Relaxed structures: C50H60N4S2

Hydrostatic pressure was applied to C50H60N4S2. The atoms and the lattice relaxed at each pressure.

C50H60N4S2 (P-1), at 2 GPa, relaxed in r2SCAN+D3(BJ) (our DFT code) (doubtful: two programs disagree under rVV10):
{"group": "P-1", "cell": {"a": 6.75, "b": 7.253, "c": 19.789, "alpha": 82.43, "beta": 85.31, "gamma": 75.75}, "sites": [["C", "2i", 0.0125, 0.1807, 0.315], ["C", "2i", 0.0417, 0.4299, 0.8783], ["C", "2i", 0.0447, 0.1153, 0.9409], ["C", "2i", 0.0539, 0.8004, 0.0001], ["C", "2i", 0.0698, 0.6598, 0.4268], ["C", "2i", 0.0895, 0.2292, 0.8822], ["C", "2i", 0.0969, 0.9117, 0.943], ["C", "2i", 0.1279, 0.2031, 0.5521], ["C", "2i", 0.1701, 0.1536, 0.368], ["C", "2i", 0.1715, 0.6572, 0.6728], ["C", "2i", 0.1839, 0.1513, 0.8229], ["C", "2i", 0.2429, 0.6358, 0.474], ["C", "2i", 0.2714, 0.8556, 0.1982], ["C", "2i", 0.2924, 0.1791, 0.6027], ["C", "2i", 0.2981, 0.519, 0.2487], ["C", "2i", 0.3054, 0.9949, 0.1478], ["C", "2i", 0.333, 0.6598, 0.1897], ["C", "2i", 0.3357, 0.6346, 0.7231], ["C", "2i", 0.3664, 0.007, 0.354], ["C", "2i", 0.403, 0.9401, 0.086], ["C", "2i", 0.4352, 0.6024, 0.1294], ["C", "2i", 0.4506, 0.0527, 0.0259], ["C", "2i", 0.4639, 0.4931, 0.2998], ["C", "2i", 0.4689, 0.742, 0.0776], ["C", "2i", 0.476, 0.0136, 0.5933], ["H", "2i", 0.0387, 0.5205, 0.4236], ["H", "2i", 0.0392, 0.9512, 0.6845], ["H", "2i", 0.0803, 0.2089, 0.2637], ["H", "2i", 0.0927, 0.6463, 0.0012], ["H", "2i", 0.0975, 0.0635, 0.548], ["H", "2i", 0.1024, 0.1124, 0.418], ["H", "2i", 0.1167, 0.7103, 0.3748], ["H", "2i", 0.124, 0.5228, 0.6746], ["H", "2i", 0.1467, 0.5711, 0.273], ["H", "2i", 0.1678, 0.8476, 0.8981], ["H", "2i", 0.1831, 0.2535, 0.5013], ["H", "2i", 0.1939, 0.8958, 0.2459], ["H", "2i", 0.2045, 0.5742, 0.5251], ["H", "2i", 0.2048, 0.2911, 0.3717], ["H", "2i", 0.2266, 0.1598, 0.6547], ["H", "2i", 0.2357, 0.6842, 0.6208], ["H", "2i", 0.2536, 0.1449, 0.1545], ["H", "2i", 0.2765, 0.773, 0.4786], ["H", "2i", 0.2832, 0.5774, 0.7734], ["H", "2i", 0.3015, 0.3811, 0.2317], ["H", "2i", 0.3314, 0.8681, 0.3534], ["H", "2i", 0.3446, 0.3117, 0.5988], ["H", "2i", 0.359, 0.7753, 0.729], ["H", "2i", 0.3831, 0.5414, 0.4554], ["H", "2i", 0.4132, 0.4312, 0.3495], ["H", "2i", 0.4258, 0.8802, 0.5957], ["H", "2i", 0.4322, 0.0424, 0.3031], ["H", "2i", 0.4522, 0.9658, 0.4576], ["H", "2i", 0.4859, 0.4518, 0.1231], ["H", "2i", 0.4865, 0.6332, 0.307], ["N", "2i", 0.0052, 0.5954, 0.8733], ["N", "2i", 0.261, 0.0882, 0.7739], ["S", "2i", 0.4112, 0.2971, 0.0025]]}

C50H60N4S2 (P-1), at 4 GPa, relaxed in r2SCAN+D3(BJ) (our DFT code):
{"group": "P-1", "cell": {"a": 6.608, "b": 7.095, "c": 19.294, "alpha": 82.93, "beta": 84.88, "gamma": 76.34}, "sites": [["C", "2i", 0.0096, 0.8211, 0.6835], ["C", "2i", 0.0506, 0.1164, 0.9403], ["C", "2i", 0.0534, 0.4348, 0.8757], ["C", "2i", 0.055, 0.7966, 0.9999], ["C", "2i", 0.0631, 0.6636, 0.428], ["C", "2i", 0.1008, 0.2307, 0.8805], ["C", "2i", 0.1046, 0.9093, 0.9422], ["C", "2i", 0.1409, 0.2043, 0.5486], ["C", "2i", 0.15, 0.1524, 0.3703], ["C", "2i", 0.1918, 0.6526, 0.6713], ["C", "2i", 0.1995, 0.1497, 0.8199], ["C", "2i", 0.2391, 0.6415, 0.4757], ["C", "2i", 0.2527, 0.858, 0.2015], ["C", "2i", 0.2692, 0.5178, 0.252], ["C", "2i", 0.2953, 0.9982, 0.1507], ["C", "2i", 0.3063, 0.1827, 0.6004], ["C", "2i", 0.3118, 0.6588, 0.1922], ["C", "2i", 0.3521, 0.0097, 0.354], ["C", "2i", 0.358, 0.6302, 0.7224], ["C", "2i", 0.3973, 0.9403, 0.0877], ["C", "2i", 0.4217, 0.5979, 0.1312], ["C", "2i", 0.4379, 0.4933, 0.3036], ["C", "2i", 0.4492, 0.0541, 0.0266], ["C", "2i", 0.4622, 0.7383, 0.0786], ["C", "2i", 0.4876, 0.0089, 0.5928], ["H", "2i", 0.0358, 0.5205, 0.4228], ["H", "2i", 0.0602, 0.2032, 0.2636], ["H", "2i", 0.0679, 0.9535, 0.6821], ["H", "2i", 0.0818, 0.1061, 0.4213], ["H", "2i", 0.0944, 0.6395, 0.0012], ["H", "2i", 0.1085, 0.7206, 0.3753], ["H", "2i", 0.1144, 0.0608, 0.5425], ["H", "2i", 0.1149, 0.5731, 0.2767], ["H", "2i", 0.1386, 0.5172, 0.6739], ["H", "2i", 0.1705, 0.8991, 0.2501], ["H", "2i", 0.1816, 0.2936, 0.3756], ["H", "2i", 0.1816, 0.844, 0.8964], ["H", "2i", 0.1965, 0.2605, 0.497], ["H", "2i", 0.2005, 0.5758, 0.5276], ["H", "2i", 0.2359, 0.1712, 0.6536], ["H", "2i", 0.2465, 0.1511, 0.1579], ["H", "2i", 0.259, 0.6753, 0.6179], ["H", "2i", 0.2707, 0.7823, 0.4818], ["H", "2i", 0.2712, 0.3768, 0.2347], ["H", "2i", 0.3061, 0.5674, 0.7734], ["H", "2i", 0.3203, 0.8665, 0.3526], ["H", "2i", 0.3659, 0.3152, 0.5948], ["H", "2i", 0.3795, 0.7737, 0.7301], ["H", "2i", 0.3831, 0.549, 0.4558], ["H", "2i", 0.3895, 0.4268, 0.3543], ["H", "2i", 0.4168, 0.0491, 0.3017], ["H", "2i", 0.4301, 0.8753, 0.5969], ["H", "2i", 0.4364, 0.9782, 0.4595], ["H", "2i", 0.4598, 0.6364, 0.3119], ["H", "2i", 0.4724, 0.4441, 0.125], ["N", "2i", 0.0188, 0.6033, 0.8685], ["N", "2i", 0.2795, 0.0847, 0.7697], ["S", "2i", 0.4114, 0.3025, 0.0032]]}

C50H60N4S2 (P-1), at 4 GPa, relaxed in LDA (VASP):
{"group": "P-1", "cell": {"a": 6.544, "b": 6.965, "c": 18.773, "alpha": 82.56, "beta": 85.38, "gamma": 76.53}, "sites": [["C", "2i", 0.0315, 0.8267, 0.6819], ["C", "2i", 0.051, 0.7926, 0.0007], ["C", "2i", 0.0554, 0.6624, 0.4281], ["C", "2i", 0.0585, 0.117, 0.9396], ["C", "2i", 0.0746, 0.4378, 0.8714], ["C", "2i", 0.1079, 0.9069, 0.942], ["C", "2i", 0.1171, 0.2308, 0.8785], ["C", "2i", 0.1332, 0.1459, 0.3717], ["C", "2i", 0.1503, 0.2089, 0.5478], ["C", "2i", 0.2123, 0.6566, 0.6689], ["C", "2i", 0.2197, 0.1439, 0.8183], ["C", "2i", 0.2276, 0.859, 0.2027], ["C", "2i", 0.2335, 0.6449, 0.476], ["C", "2i", 0.2418, 0.5139, 0.2553], ["C", "2i", 0.2764, 0.0009, 0.1512], ["C", "2i", 0.2873, 0.6561, 0.1942], ["C", "2i", 0.3184, 0.1886, 0.6002], ["C", "2i", 0.336, 0.0057, 0.3538], ["C", "2i", 0.3835, 0.6333, 0.7198], ["C", "2i", 0.3872, 0.941, 0.0883], ["C", "2i", 0.4042, 0.5933, 0.1332], ["C", "2i", 0.4132, 0.4887, 0.3076], ["C", "2i", 0.4467, 0.0557, 0.0266], ["C", "2i", 0.4522, 0.7356, 0.0799], ["C", "2i", 0.4983, 0.012, 0.5933], ["H", "2i", 0.0317, 0.5128, 0.4227], ["H", "2i", 0.0348, 0.1994, 0.2623], ["H", "2i", 0.0694, 0.0957, 0.4255], ["H", "2i", 0.0847, 0.5716, 0.2808], ["H", "2i", 0.0881, 0.6301, 0.0024], ["H", "2i", 0.0926, 0.9632, 0.6801], ["H", "2i", 0.0966, 0.7233, 0.3728], ["H", "2i", 0.1264, 0.0594, 0.5417], ["H", "2i", 0.1376, 0.9024, 0.252], ["H", "2i", 0.1571, 0.5167, 0.6719], ["H", "2i", 0.1632, 0.2928, 0.3774], ["H", "2i", 0.1864, 0.8385, 0.8947], ["H", "2i", 0.2009, 0.5726, 0.5301], ["H", "2i", 0.2035, 0.2682, 0.4937], ["H", "2i", 0.2218, 0.1594, 0.1574], ["H", "2i", 0.2412, 0.3684, 0.2379], ["H", "2i", 0.2493, 0.1786, 0.656], ["H", "2i", 0.26, 0.7925, 0.4826], ["H", "2i", 0.2769, 0.6801, 0.6128], ["H", "2i", 0.3055, 0.8568, 0.3528], ["H", "2i", 0.3347, 0.5677, 0.7734], ["H", "2i", 0.3675, 0.418, 0.3607], ["H", "2i", 0.3802, 0.3254, 0.5935], ["H", "2i", 0.3832, 0.5562, 0.4547], ["H", "2i", 0.3968, 0.0473, 0.2987], ["H", "2i", 0.4044, 0.7821, 0.7279], ["H", "2i", 0.4284, 0.9782, 0.4618], ["H", "2i", 0.435, 0.6364, 0.3166], ["H", "2i", 0.4376, 0.8745, 0.5993], ["H", "2i", 0.4554, 0.4343, 0.1276], ["N", "2i", 0.047, 0.6098, 0.8599], ["N", "2i", 0.3035, 0.0731, 0.7679], ["S", "2i", 0.4146, 0.3071, 0.0021]]}

C50H60N4S2 (P-1), at 4 GPa, relaxed in BEEF-vdW (VASP):
{"group": "P-1", "cell": {"a": 6.704, "b": 7.236, "c": 19.989, "alpha": 83.74, "beta": 85.67, "gamma": 76.23}, "sites": [["C", "2i", 0.0135, 0.1894, 0.3127], ["C", "2i", 0.0412, 0.4261, 0.8796], ["C", "2i", 0.045, 0.1132, 0.9416], ["C", "2i", 0.0562, 0.8001, 0.0001], ["C", "2i", 0.0699, 0.6663, 0.4282], ["C", "2i", 0.0894, 0.2251, 0.8835], ["C", "2i", 0.1002, 0.9093, 0.9438], ["C", "2i", 0.1289, 0.1951, 0.5508], ["C", "2i", 0.1676, 0.162, 0.3671], ["C", "2i", 0.1719, 0.6475, 0.6759], ["C", "2i", 0.1832, 0.1469, 0.8241], ["C", "2i", 0.2444, 0.6392, 0.4755], ["C", "2i", 0.2731, 0.8633, 0.1961], ["C", "2i", 0.2925, 0.1708, 0.6022], ["C", "2i", 0.2963, 0.5273, 0.2449], ["C", "2i", 0.3085, 0.0009, 0.1466], ["C", "2i", 0.3335, 0.6668, 0.1871], ["C", "2i", 0.3342, 0.6243, 0.7273], ["C", "2i", 0.3669, 0.0164, 0.3534], ["C", "2i", 0.4049, 0.9435, 0.0851], ["C", "2i", 0.4366, 0.6068, 0.1273], ["C", "2i", 0.4513, 0.0539, 0.0258], ["C", "2i", 0.463, 0.502, 0.2959], ["C", "2i", 0.4703, 0.7448, 0.0763], ["C", "2i", 0.4771, 0.0041, 0.593], ["H", "2i", 0.0369, 0.528, 0.4236], ["H", "2i", 0.0391, 0.942, 0.6885], ["H", "2i", 0.0863, 0.2167, 0.263], ["H", "2i", 0.0954, 0.1193, 0.4152], ["H", "2i", 0.0969, 0.6463, 0.0013], ["H", "2i", 0.0971, 0.0563, 0.5451], ["H", "2i", 0.1196, 0.7165, 0.3776], ["H", "2i", 0.1231, 0.5135, 0.6765], ["H", "2i", 0.1444, 0.5806, 0.2687], ["H", "2i", 0.1741, 0.843, 0.8997], ["H", "2i", 0.1874, 0.2458, 0.5015], ["H", "2i", 0.1956, 0.9049, 0.2431], ["H", "2i", 0.202, 0.299, 0.373], ["H", "2i", 0.2034, 0.5785, 0.5254], ["H", "2i", 0.2233, 0.1529, 0.6529], ["H", "2i", 0.2406, 0.6727, 0.6253], ["H", "2i", 0.259, 0.1508, 0.1538], ["H", "2i", 0.2792, 0.5649, 0.7758], ["H", "2i", 0.2824, 0.7744, 0.4815], ["H", "2i", 0.2984, 0.3894, 0.2273], ["H", "2i", 0.3322, 0.8776, 0.3508], ["H", "2i", 0.3469, 0.3024, 0.5995], ["H", "2i", 0.3578, 0.7642, 0.7354], ["H", "2i", 0.3831, 0.5428, 0.4567], ["H", "2i", 0.4115, 0.4396, 0.3443], ["H", "2i", 0.4258, 0.8711, 0.5937], ["H", "2i", 0.4356, 0.0531, 0.304], ["H", "2i", 0.4478, 0.9754, 0.4566], ["H", "2i", 0.486, 0.6418, 0.3043], ["H", "2i", 0.4875, 0.456, 0.1209], ["N", "2i", 0.0053, 0.5926, 0.8739], ["N", "2i", 0.2593, 0.0875, 0.774], ["S", "2i", 0.4112, 0.2972, 0.0031]]}

C50H60N4S2 (P-1), at 4 GPa, relaxed in r2SCAN+D4 (our DFT code):
{"group": "P-1", "cell": {"a": 6.63, "b": 7.118, "c": 19.3, "alpha": 82.76, "beta": 84.83, "gamma": 76.13}, "sites": [["C", "2i", 0.0104, 0.8215, 0.6834], ["C", "2i", 0.0508, 0.1161, 0.9403], ["C", "2i", 0.0544, 0.4342, 0.8759], ["C", "2i", 0.0547, 0.7971, 0.9999], ["C", "2i", 0.0618, 0.664, 0.4278], ["C", "2i", 0.1015, 0.2305, 0.8806], ["C", "2i", 0.1044, 0.9097, 0.9422], ["C", "2i", 0.1421, 0.2044, 0.5488], ["C", "2i", 0.1489, 0.1519, 0.3704], ["C", "2i", 0.193, 0.6536, 0.6712], ["C", "2i", 0.2005, 0.1499, 0.8202], ["C", "2i", 0.2371, 0.6418, 0.4756], ["C", "2i", 0.2517, 0.8575, 0.2011], ["C", "2i", 0.2691, 0.5179, 0.2518], ["C", "2i", 0.294, 0.9976, 0.1504], ["C", "2i", 0.3072, 0.1829, 0.6006], ["C", "2i", 0.3111, 0.6589, 0.1919], ["C", "2i", 0.3507, 0.0092, 0.354], ["C", "2i", 0.359, 0.6308, 0.7222], ["C", "2i", 0.3965, 0.9401, 0.0874], ["C", "2i", 0.4212, 0.5985, 0.131], ["C", "2i", 0.437, 0.493, 0.3036], ["C", "2i", 0.449, 0.0538, 0.0265], ["C", "2i", 0.4617, 0.739, 0.0785], ["C", "2i", 0.4889, 0.0099, 0.5929], ["H", "2i", 0.0358, 0.521, 0.4225], ["H", "2i", 0.0588, 0.2034, 0.2636], ["H", "2i", 0.0677, 0.9538, 0.6819], ["H", "2i", 0.0815, 0.1058, 0.4215], ["H", "2i", 0.094, 0.6404, 0.0012], ["H", "2i", 0.107, 0.7214, 0.375], ["H", "2i", 0.1149, 0.5729, 0.2765], ["H", "2i", 0.1167, 0.0611, 0.543], ["H", "2i", 0.1407, 0.5184, 0.6737], ["H", "2i", 0.1692, 0.8985, 0.2496], ["H", "2i", 0.18, 0.2928, 0.3754], ["H", "2i", 0.1815, 0.8447, 0.8964], ["H", "2i", 0.1968, 0.2607, 0.4972], ["H", "2i", 0.1988, 0.5758, 0.5274], ["H", "2i", 0.2376, 0.1711, 0.6539], ["H", "2i", 0.2449, 0.1501, 0.1575], ["H", "2i", 0.26, 0.6769, 0.6179], ["H", "2i", 0.2676, 0.7824, 0.4816], ["H", "2i", 0.2717, 0.3774, 0.2345], ["H", "2i", 0.307, 0.5684, 0.7733], ["H", "2i", 0.3193, 0.8664, 0.3527], ["H", "2i", 0.366, 0.3153, 0.5949], ["H", "2i", 0.3801, 0.7741, 0.7298], ["H", "2i", 0.3815, 0.55, 0.4557], ["H", "2i", 0.3884, 0.4267, 0.3543], ["H", "2i", 0.4149, 0.0488, 0.3018], ["H", "2i", 0.4321, 0.8765, 0.597], ["H", "2i", 0.4357, 0.9767, 0.4594], ["H", "2i", 0.4582, 0.6357, 0.3118], ["H", "2i", 0.4721, 0.4451, 0.1248], ["N", "2i", 0.02, 0.6023, 0.869], ["N", "2i", 0.281, 0.0842, 0.7702], ["S", "2i", 0.4118, 0.3014, 0.0031]]}
